Relaxed structures: InGaAl2O6

In InGaAl2O6, one In atom in 4 was replaced by Si, Cd or Sn. All runs used one cell of 40 atoms, in which the atoms and the lattice relaxed.

Si substituting for In in InGaAl2O6 (R3), 1 in 4, relaxed in PBE (VASP):
{"group": "R3", "cell": {"a": 10.076, "c": 13.482}, "sites": [["Al", "3a", 0, 0, 0.3516], ["Al", "3a", 0, 0, 0.854], ["Al", "9b", 0.0043, 0.5043, 0.3508], ["Al", "9b", 0.1698, 0.3436, 0.1833], ["Ga", "3a", 0, 0, 0.1406], ["Ga", "9b", 0.1645, 0.3364, 0.4704], ["In", "9b", 0.1666, 0.3377, 0.9636], ["O", "9b", 0.0002, 0.8383, 0.5966], ["O", "9b", 0.0006, 0.1861, 0.0885], ["O", "9b", 0.0077, 0.6823, 0.0929], ["O", "9b", 0.0121, 0.1489, 0.7495], ["O", "9b", 0.0162, 0.3097, 0.5816], ["O", "9b", 0.0348, 0.8707, 0.2521], ["O", "9b", 0.1714, 0.0173, 0.421], ["O", "9b", 0.1819, 0.1458, 0.9174], ["Si", "3a", 0, 0, 0.6508]]}

Cd substituting for In in InGaAl2O6 (R3), 1 in 4, spin-polarized, relaxed in PBE (VASP):
{"group": "R3", "cell": {"a": 10.149, "c": 13.513}, "sites": [["Al", "3a", 0, 0, 0.3528], ["Al", "3a", 0, 0, 0.8455], ["Al", "9b", 0.001, 0.5008, 0.8487], ["Al", "9b", 0.0016, 0.5, 0.3525], ["Cd", "3a", 0, 0, 0.6264], ["Ga", "3a", 0, 0, 0.142], ["Ga", "9b", 0.0012, 0.5009, 0.1423], ["In", "9b", 0.0012, 0.5011, 0.6315], ["O", "9b", 0.0041, 0.6847, 0.0887], ["O", "9b", 0.0054, 0.1848, 0.0898], ["O", "9b", 0.0076, 0.3063, 0.5865], ["O", "9b", 0.0111, 0.8005, 0.5842], ["O", "9b", 0.0134, 0.1645, 0.7588], ["O", "9b", 0.0248, 0.8683, 0.2522], ["O", "9b", 0.1719, 0.0188, 0.4232], ["O", "9b", 0.1737, 0.1384, 0.9194]]}

Sn substituting for In in InGaAl2O6 (R3), 1 in 4, relaxed in PBE (VASP):
{"group": "R3", "cell": {"a": 10.171, "c": 13.499}, "sites": [["Al", "3a", 0, 0, 0.3532], ["Al", "3a", 0, 0, 0.8499], ["Al", "9b", 0.0014, 0.4999, 0.8483], ["Al", "9b", 0.1678, 0.832, 0.6861], ["Ga", "3a", 0, 0, 0.1432], ["Ga", "9b", 0.1662, 0.8327, 0.4755], ["In", "9b", 0.1666, 0.8326, 0.9638], ["O", "9b", 0.005, 0.1845, 0.0898], ["O", "9b", 0.0054, 0.6855, 0.0897], ["O", "9b", 0.0085, 0.803, 0.5862], ["O", "9b", 0.0098, 0.3075, 0.5854], ["O", "9b", 0.0134, 0.1611, 0.7554], ["O", "9b", 0.0268, 0.8696, 0.2524], ["O", "9b", 0.1719, 0.0179, 0.4233], ["O", "9b", 0.175, 0.1399, 0.9187], ["Sn", "3a", 0, 0, 0.6302]]}
